Relaxed structures: W3Ge2Si4

A uniaxial stress strained W3Ge2Si4 along [010]. Positive strain is tensile. Indices refer to the conventional cell of the ordered crystal (Fmm2). On the tetragonal axes of the simpler crystal in which Si and Ge aren't told apart, [010] is of the type <110>. The atoms and the rest of the lattice relaxed, so that the only stress is the imposed one.

W3Ge2Si4 (Fmm2), -1.2% uniaxial strain along [010], relaxed in PBEsol (GPAW):
{"group": "Fmm2", "cell": {"a": 4.589, "b": 13.589, "c": 7.966}, "sites": [["Ge", "8c", 0, 0.167, 0.1667], ["Si", "4a", 0, 0, 0.6697], ["Si", "4a", 0, 0, 0.9968], ["Si", "8c", 0, 0.1646, 0.497], ["W", "4a", 0, 0, 0.3373], ["W", "8c", 0, 0.1655, 0.8344]]}

W3Ge2Si4 (Fmm2), +1.2% uniaxial strain along [010], relaxed in PBEsol (GPAW):
{"group": "Fmm2", "cell": {"a": 4.579, "b": 13.919, "c": 7.931}, "sites": [["Ge", "8c", 0, 0.1673, 0.167], ["Si", "4a", 0, 0, 0.6699], ["Si", "4a", 0, 0, 0.9969], ["Si", "8c", 0, 0.1642, 0.4969], ["W", "4a", 0, 0, 0.337], ["W", "8c", 0, 0.1654, 0.8342]]}

W3Ge2Si4 (Fmm2), +2.4% uniaxial strain along [010], relaxed in PBEsol (GPAW):
{"group": "Fmm2", "cell": {"a": 4.574, "b": 14.084, "c": 7.917}, "sites": [["Ge", "8c", 0, 0.1674, 0.167], ["Si", "4a", 0, 0, 0.67], ["Si", "4a", 0, 0, 0.997], ["Si", "8c", 0, 0.164, 0.4969], ["W", "4a", 0, 0, 0.3368], ["W", "8c", 0, 0.1653, 0.8342]]}

W3Ge2Si4 (Fmm2), +2.4% uniaxial strain along [010], other dimensions held, relaxed in PBEsol (GPAW):
{"group": "Fmm2", "cell": {"a": 4.584, "b": 14.084, "c": 7.948}, "sites": [["Ge", "8c", 0, 0.1674, 0.1671], ["Si", "4a", 0, 0, 0.6702], ["Si", "4a", 0, 0, 0.9968], ["Si", "8c", 0, 0.164, 0.4967], ["W", "4a", 0, 0, 0.337], ["W", "8c", 0, 0.1653, 0.8342]]}
